Computed properties of GaAl2BN4 (I-42m)

The starting structure is that of GaAlN2 (P-4m2), with 1/2 of the Ga replaced by B in one ordered arrangement.

Quantum ESPRESSO relaxed the cell in PBEsol, with GBRV 1.5 ultrasoft PBEsol pseudopotentials, cutoffs of 50 Ry for the orbitals and 400 Ry for the density, and Gaussian smearing of 0.1 eV. That geometry also served for r2SCAN (VASP). A copy was also relaxed with the machine-learned potential PET-OMat-S.

Computing times, on virtual CPUs of a shared server
Method | k-points | One run
PBEsol (Quantum ESPRESSO) | 13×13×13 | 2.1 min on 8 CPUs
r2SCAN (VASP) | 13×13×13 | not given
PET-OMat-S | n/a | under 1 s on 1 CPU
One run is the wall time to compute the 8-atom cell from scratch, at fixed geometry with those k-points, plus any analysis of its bands, orbitals and charges, which differs between methods.

data_GaAl2BN4
_symmetry_space_group_name_H-M 'I-42m'
_symmetry_Int_Tables_number 121
_cell_length_a 4.243
_cell_length_b 4.243
_cell_length_c 8.319
_cell_angle_alpha 90
_cell_angle_beta 90
_cell_angle_gamma 90
loop_
_atom_site_label
_atom_site_fract_x
_atom_site_fract_y
_atom_site_fract_z
B1 0 0 0
N1 0.2139 0.2139 0.1166
Al1 0 0.5 0.25
Ga1 0 0 0.5

Al has 4 N at 1.88 Å; Ga has 4 N at 1.97 Å; B has 4 N at 1.61 Å.

Property | Method and value
Band gap (eV) | PBEsol gives 2.97, r2SCAN gives 3.62
Formation energy (eV/atom) | PBEsol gives −1.096, PET-OMat-S gives −1.023
Volume per atom (Å³) | PBEsol gives 9.36, PET-OMat-S gives 9.56
Bulk modulus (GPa) | PET-OMat-S gives 215
Harmonic-mean electron mass (m_e) | PBEsol gives 0.385
Harmonic-mean hole mass (m_e) | PBEsol gives 0.60

In PBEsol the gap is direct; the valence edge is mainly N p.

At 0 K, PET-OMat-S finds no imaginary vibration in a supercell of 64 atoms.